Relaxed structures: GeSe

The crystal structure of GeSe was changed from Pmma to NiAs type, rocksalt, zinc blende or wurtzite. The composition was held, and the atoms and the lattice relaxed within each structure's symmetry.

GeSe (Pmma), unstable to distortion according to a learned potential, relaxed in r2SCAN+rVV10 (VASP):
{"group": "Pmma", "cell": {"a": 4.164, "b": 3.588, "c": 7.698}, "sites": [["Ge", "2e", 0.25, 0, 0.9118], ["Se", "2f", 0.25, 0.5, 0.7096]]}

GeSe (Pmma), unstable to distortion according to a learned potential, relaxed in LDA (GPAW):
{"group": "Pmma", "cell": {"a": 4.142, "b": 3.557, "c": 7.434}, "sites": [["Ge", "2e", 0.25, 0, 0.909], ["Se", "2f", 0.25, 0.5, 0.6985]]}

GeSe (P63/mmc), unstable to distortion according to a learned potential, relaxed in r2SCAN+rVV10 (VASP):
{"group": "P6_3/mmc", "cell": {"a": 3.869, "c": 6.922}, "sites": [["Ge", "2a", 0, 0, 0], ["Se", "2c", "1/3", "2/3", 0.25]]}

GeSe (P63/mmc), unstable to distortion according to a learned potential, relaxed in LDA (GPAW):
{"group": "P6_3/mmc", "cell": {"a": 3.782, "c": 6.864}, "sites": [["Ge", "2a", 0, 0, 0], ["Se", "2c", "1/3", "2/3", 0.25]]}

GeSe (Fm-3m), unstable to distortion according to a learned potential, relaxed in r2SCAN+rVV10 (VASP):
{"group": "Fm-3m", "cell": {"a": 5.591}, "sites": [["Ge", "4a", 0, 0, 0], ["Se", "4b", 0, 0, 0.5]]}

GeSe (Fm-3m), unstable to distortion according to a learned potential, relaxed in LDA (GPAW):
{"group": "Fm-3m", "cell": {"a": 5.508}, "sites": [["Ge", "4a", 0, 0, 0], ["Se", "4b", 0, 0, 0.5]]}

GeSe (F-43m), unstable to distortion according to a learned potential, relaxed in r2SCAN+rVV10 (VASP):
{"group": "F-43m", "cell": {"a": 6.257}, "sites": [["Ge", "4a", 0, 0, 0], ["Se", "4d", 0.25, 0.25, 0.75]]}

GeSe (F-43m), unstable to distortion according to a learned potential, relaxed in LDA (GPAW):
{"group": "F-43m", "cell": {"a": 6.151}, "sites": [["Ge", "4a", 0, 0, 0], ["Se", "4d", 0.25, 0.25, 0.75]]}

GeSe (P63mc), unstable to distortion according to a learned potential, relaxed in r2SCAN+rVV10 (VASP):
{"group": "P6_3mc", "cell": {"a": 4.731, "c": 5.776}, "sites": [["Ge", "2b", "1/3", "2/3", 0.966], ["Se", "2b", "1/3", "2/3", 0.41]]}

GeSe (P63mc), unstable to distortion according to a learned potential, relaxed in LDA (GPAW):
{"group": "P6_3mc", "cell": {"a": 4.654, "c": 5.62}, "sites": [["Ge", "2b", "1/3", "2/3", 0.9562], ["Se", "2b", "1/3", "2/3", 0.4198]]}
